Computed properties of TiCoAl (P63/mmc)

The starting structure is a calculated one from the Alexandria database (agm001004714).

Method
r2SCAN: meta-GGA DFT (our DFT code), gave the structure
HSE06: hybrid DFT (our DFT code), at the r2SCAN geometry
PBEsol: plane-wave DFT (our DFT code), relaxed for itself
SevenNet-l3i5: machine-learned potential, relaxed for itself

Computing times, on virtual CPUs of a shared AMD EPYC server
Method | k-points | One run
r2SCAN (our DFT code) | 9×9×3 | 43 s on 1 CPU
r2SCAN (VASP) | 9×9×3 | not given
PBEsol (our DFT code) | 9×9×3 | 22 s on 1 CPU
r2SCAN (our DFT code, second run) | 9×9×3 | 30 s on 1 CPU
HSE06 (our DFT code) | 9×9×3 | 45 s on 8 CPUs
SevenNet-l3i5 | n/a | under 1 s on 1 CPU
One run is the wall time to compute the 12-atom cell from scratch, at fixed geometry with those k-points, plus any analysis of its bands, orbitals and charges, which differs between methods.

The properties listed below are for a state with no moment on Co. HSE06 tends to make a metal's bands too wide and its moments too large, so a GGA is often nearer to measurement. The density of states is a broadened average over interpolated bands, and can be 20% or more from the value at the Fermi level itself.

Properties
Property | r2SCAN | HSE06 | PBEsol | SevenNet-l3i5
Formation energy (eV/atom) | −0.459 | n/a | −0.522 | −0.529
Volume per atom (Å³) | 13.45 | n/a | 13.29 | 13.38
Bulk modulus (GPa) | n/a | n/a | 163 | 170
Density of states within 0.4 eV of E_F (states/eV per atom) | 0.33 | 0.19 | 0.37 | n/a
Shear modulus (GPa) | n/a | n/a | 64 | 42
Debye temperature from elasticity (K) | n/a | n/a | 478 | 391
Highest phonon at Γ (cm⁻¹) | n/a | n/a | 397 | 415

It has no band gap in r2SCAN, and the states at the Fermi level are mainly Co d and Ti d. It has none in HSE06 either. The force field EAM disagrees on the volume per atom, giving 15.26 Å³.

Stability
At 0 K, PBEsol finds no imaginary vibration at the zone centre.

Structure
Hexagonal, P63/mmc (No. 194), with a = 4.171 Å, c = 10.709 Å
Al 2a (0, 0, 0), 2b (0, 0, 1/4)
Ti 4f (1/3, 2/3, 0.1007)
Co 4f (2/3, 1/3, 0.1357)